Relaxed structures: CeSF

In CeSF, every S atom was replaced by O, Se or Te. Each began in the structure of CeSF, and the atoms and the lattice relaxed within its symmetry.

CeOF (P63/mmc), spin-polarized, unstable to distortion according to a learned potential, relaxed in PBEsol (GPAW):
{"group": "P6_3/mmc", "cell": {"a": 3.923, "c": 5.86}, "sites": [["Ce", "2c", "1/3", "2/3", 0.25], ["F", "2d", "1/3", "2/3", 0.75], ["O", "2a", 0, 0, 0]]}

CeOF (P63/mmc), spin-polarized, unstable to distortion according to a learned potential, relaxed in r2SCAN (VASP):
{"group": "P6_3/mmc", "cell": {"a": 3.952, "c": 6.019}, "sites": [["Ce", "2c", "1/3", "2/3", 0.25], ["F", "2d", "1/3", "2/3", 0.75], ["O", "2a", 0, 0, 0]]}

CeSeF (P63/mmc), spin-polarized, relaxed in r2SCAN (VASP):
{"group": "P6_3/mmc", "cell": {"a": 4.158, "c": 8.161}, "sites": [["Ce", "2c", "1/3", "2/3", 0.25], ["F", "2d", "1/3", "2/3", 0.75], ["Se", "2a", 0, 0, 0]]}

CeTeF (P63/mmc), spin-polarized, relaxed in r2SCAN (VASP):
{"group": "P6_3/mmc", "cell": {"a": 4.239, "c": 9.014}, "sites": [["Ce", "2c", "1/3", "2/3", 0.25], ["F", "2d", "1/3", "2/3", 0.75], ["Te", "2a", 0, 0, 0]]}

CeSeF (P63/mmc), held on the lattice of CeSF, spin-polarized, relaxed in PBEsol (GPAW):
{"group": "P6_3/mmc", "cell": {"a": 4.051, "c": 7.553}, "sites": [["Ce", "2c", "1/3", "2/3", 0.25], ["F", "2d", "1/3", "2/3", 0.75], ["Se", "2a", 0, 0, 0]]}

CeSeF (P63/mmc), held on the lattice of CeSF, spin-polarized, relaxed in r2SCAN (VASP):
{"group": "P6_3/mmc", "cell": {"a": 4.11, "c": 7.704}, "sites": [["Ce", "2c", "1/3", "2/3", 0.25], ["F", "2d", "1/3", "2/3", 0.75], ["Se", "2a", 0, 0, 0]]}
